La3Ag3Ga6Al2In (F222)

This crystal was modelled from LaAgGa2Al (I-4m2) by replacing 33.3% of the Al by In in an ordered pattern.

The geometry is from r2SCAN (VASP, 450 eV cutoff) under symmetry constraints. Values from PBEsol (VASP), the machine-learned potential MACE-MPA-0 and optPBE-vdW (VASP) follow a separate relaxation.

Computing times, on virtual CPUs of a shared Intel Xeon server
Method | k-points | One run
r2SCAN (VASP) | 6×6×6 | 23 min on 16 CPUs
PBEsol (VASP) | 6×6×6 | 3.1 min on 16 CPUs
optPBE-vdW (VASP) | 6×6×6 | 4.2 min on 16 CPUs
MACE-MPA-0 | n/a | under 1 s on 1 CPU
One run is the wall time to compute the 15-atom cell from scratch, at fixed geometry with those k-points, plus any analysis of its bands, orbitals and charges, which differs between methods.

optPBE-vdW is a nonlocal van der Waals functional whose exchange was fitted to molecular dimers. The density of states is a broadened average over interpolated bands, and can be 20% or more from the value at the Fermi level itself.

The crystal is orthorhombic, F222 (No. 22), with a = 6.131 Å, b = 11.118 Å, c = 18.398 Å. Its sites are In 4d (1/4, 1/4, 3/4); Al 8h (1/4, 1/4, 0.0811); Ga 16k (0.010, 0.1114, 0.3367), 8f (0, 0.1118, 0); Ag 4c (1/4, 1/4, 1/4), 8h (1/4, 1/4, 0.5810); La 8g (0, 0, 0.1662), 4b (0, 0, 1/2).

Formation energy (eV/atom): r2SCAN gives −0.572, PBEsol gives −0.538, MACE-MPA-0 gives −0.504, optPBE-vdW gives −0.497
Volume per atom (Å³): r2SCAN gives 20.90, PBEsol gives 20.30, MACE-MPA-0 gives 21.34, optPBE-vdW gives 21.52
Bulk modulus (GPa): MACE-MPA-0 gives 71
Density of states within 0.4 eV of E_F (states/eV per atom): r2SCAN gives 0.26, PBEsol gives 0.28, optPBE-vdW gives 0.31

It has no band gap in r2SCAN.

At 0 K, MACE-MPA-0 finds no imaginary vibration in a supercell of 60 atoms.